Relaxed structures: LaIrZn

The outermost plane of Ir on both faces of a (11-20) film of LaIrZn was replaced by Co, Ru or Pt. The film has 15 atoms in its cell. They relaxed, at the in-plane lattice that an earlier step gave it.

A (11-20) film of LaIrZn, about 11 Å thick, relaxed in PBEsol:
15
Lattice="3.952 0 0 0 7.4724 0 0 0 21.6284" pbc="T T F"
Zn 1.976 6.386 6.367
Ir 1.976 1.383 6.737
La 0 3.521 6.691
Ir 1.976 5.004 8.472
La 0 0.044 8.618
Zn 1.976 2.534 8.871
Ir 1.976 1.027 10.814
La 0 3.744 10.814
Zn 1.976 6.054 10.814
Zn 1.976 2.534 12.757
La 0 0.044 13.011
Ir 1.976 5.004 13.156
Ir 1.976 1.383 14.892
La 0 3.521 14.937
Zn 1.976 6.386 15.261

A (11-20) film of LaIrZn, about 11 Å thick, relaxed in r2SCAN:
15
Lattice="3.952 0 0 0 7.4724 0 0 0 21.6284" pbc="T T F"
Zn 1.976 6.368 6.295
Ir 1.976 1.384 6.643
La 0 3.505 6.572
Ir 1.976 5.025 8.445
La 0 0.016 8.572
Zn 1.976 2.53 8.793
Ir 1.976 1.1 10.814
La 0 3.719 10.814
Zn 1.976 6.096 10.814
Zn 1.976 2.53 12.836
La 0 0.016 13.056
Ir 1.976 5.025 13.183
Ir 1.976 1.384 14.985
La 0 3.505 15.056
Zn 1.976 6.368 15.333

A (11-20) film of LaIrZn, about 11 Å thick, with Co for the outermost Ir, relaxed in PBEsol:
15
Lattice="3.952 0 0 0 7.4724 0 0 0 21.895" pbc="T T F"
Zn 1.976 6.487 6.573
La 0 3.587 6.893
Co 1.976 1.382 6.968
Ir 1.976 4.964 8.591
La 0 0.035 8.786
Zn 1.976 2.481 8.971
Ir 1.976 1.004 10.947
La 0 3.679 10.947
Zn 1.976 6.014 10.947
Zn 1.976 2.481 12.924
La 0 0.035 13.109
Ir 1.976 4.964 13.304
Co 1.976 1.382 14.927
La 0 3.587 15.002
Zn 1.976 6.487 15.322

A (11-20) film of LaIrZn, about 11 Å thick, with Co for the outermost Ir, relaxed in r2SCAN:
15
Lattice="3.952 0 0 0 7.4724 0 0 0 21.895" pbc="T T F"
Zn 1.976 6.472 6.498
La 0 3.591 6.797
Co 1.976 1.377 6.888
Ir 1.976 4.979 8.56
La 0 0.014 8.737
Zn 1.976 2.473 8.899
Ir 1.976 1.064 10.947
La 0 3.65 10.947
Zn 1.976 6.046 10.947
Zn 1.976 2.473 12.996
La 0 0.014 13.158
Ir 1.976 4.979 13.335
Co 1.976 1.377 15.007
La 0 3.591 15.098
Zn 1.976 6.472 15.397

A (11-20) film of LaIrZn, about 11 Å thick, with Ru for the outermost Ir, relaxed in PBEsol:
15
Lattice="3.952 0 0 0 7.4724 0 0 0 21.895" pbc="T T F"
Zn 1.976 6.48 6.582
La 0 3.357 6.665
Ru 1.976 1.573 6.772
Ir 1.976 4.996 8.618
La 0 7.414 8.806
Zn 1.976 2.509 8.973
Ir 1.976 1.061 10.947
La 0 3.744 10.947
Zn 1.976 6.05 10.947
Zn 1.976 2.509 12.922
La 0 7.414 13.089
Ir 1.976 4.996 13.277
Ru 1.976 1.573 15.123
La 0 3.357 15.23
Zn 1.976 6.48 15.313

A (11-20) film of LaIrZn, about 11 Å thick, with Ru for the outermost Ir, relaxed in r2SCAN:
15
Lattice="3.952 0 0 0 7.4724 0 0 0 21.895" pbc="T T F"
La 0 3.283 6.48
Zn 1.976 6.46 6.519
Ru 1.976 1.598 6.656
Ir 1.976 5.032 8.607
La 0 7.381 8.777
Zn 1.976 2.514 8.889
Ir 1.976 1.146 10.947
La 0 3.734 10.947
Zn 1.976 6.098 10.947
Zn 1.976 2.514 13.006
La 0 7.381 13.118
Ir 1.976 5.032 13.288
Ru 1.976 1.598 15.239
La 0 3.283 15.415
Zn 1.976 6.46 15.376

A (11-20) film of LaIrZn, about 11 Å thick, with Pt for the outermost Ir, relaxed in PBEsol:
15
Lattice="3.952 0 0 0 7.4724 0 0 0 21.895" pbc="T T F"
Zn 1.976 6.371 6.442
Pt 1.976 1.358 6.78
La 0 3.687 6.871
Ir 1.976 5.007 8.558
La 0 7.458 8.794
Zn 1.976 2.512 8.947
Ir 1.976 1.05 10.947
La 0 3.65 10.947
Zn 1.976 6.027 10.947
Zn 1.976 2.512 12.948
La 0 7.458 13.101
Ir 1.976 5.007 13.337
La 0 3.687 15.024
Pt 1.976 1.358 15.115
Zn 1.976 6.371 15.453

A (11-20) film of LaIrZn, about 11 Å thick, with Pt for the outermost Ir, relaxed in r2SCAN:
15
Lattice="3.952 0 0 0 7.4724 0 0 0 21.895" pbc="T T F"
Zn 1.976 6.354 6.349
Pt 1.976 1.351 6.687
La 0 3.693 6.751
Ir 1.976 5.018 8.508
La 0 7.43 8.743
Zn 1.976 2.506 8.868
Ir 1.976 1.133 10.947
La 0 3.618 10.947
Zn 1.976 6.061 10.947
Zn 1.976 2.506 13.027
La 0 7.43 13.152
Ir 1.976 5.018 13.387
La 0 3.693 15.144
Pt 1.976 1.351 15.208
Zn 1.976 6.354 15.546
